TaV2WO8 (Cmm2)

TaV2WO8 was derived from TaNb2WO8 (Cmm2; itself made from NbO2 by substitution) by replacing Nb by V.

Method
The geometry is from PBEsol (420 eV cutoff) under symmetry constraints. Values from the machine-learned potential SevenNet-l3i5 and r2SCAN follow a separate relaxation.

Computing times, on virtual CPUs of a shared Intel Xeon (Granite Rapids) server
Method | k-points | One run
PBEsol | 7×7×6 | 79 s on 4 CPUs
r2SCAN | 7×7×6 | 2.5 min on 4 CPUs
SevenNet-l3i5 | n/a | under 1 s on 1 CPU
One run is the wall time to compute the 12-atom cell from scratch, at fixed geometry with those k-points, plus any analysis of its bands, orbitals and charges, which differs between methods.

PBEsol often misses the gap of magnetic compounds like this one. The density of states is a broadened average over interpolated bands, and can be 20% or more from the value at the Fermi level itself. Bulk TaV2WO8 was computed with parallel spins. At its relaxed geometry under PBEsol, one antiparallel start ends about 20 meV per magnetic atom lower, so the moment, gap and stability given are not the ground state's.

Properties
Property | PBEsol | SevenNet-l3i5 | r2SCAN
Formation energy (eV/atom) | −2.445 | n/a | n/a
Spin moment per atom (μB) | 0.23 | n/a | 0.42
Volume per atom (Å³) | 10.56 | 11.52 | n/a
Density of states within 0.4 eV of E_F (states/eV per atom) | 0.39 | n/a | 0.26

It has no band gap in PBEsol, and the states at the Fermi level are mainly V d.

Stability
At 0 K, SevenNet-l3i5 finds it unstable against strain.

Structure
The crystal is orthorhombic (Cmm2). Its primitive cell in POSCAR format:
TaV2WO8
1.0
3.34 -3.3012 0
3.34 3.3012 0
0 0 5.7453
O V Ta W
8 2 1 1
Direct
0.2947 0.7053 0.9962
0.8007 0.8007 0.2441
0.7053 0.2947 0.9962
0.1993 0.1993 0.2441
0.2895 0.7105 0.4997
0.784 0.784 0.7497
0.7105 0.2895 0.4997
0.216 0.216 0.7497
0.5 0.5 0.744
0 0 0.5344
0.5 0.5 0.2637
0 0 0.9787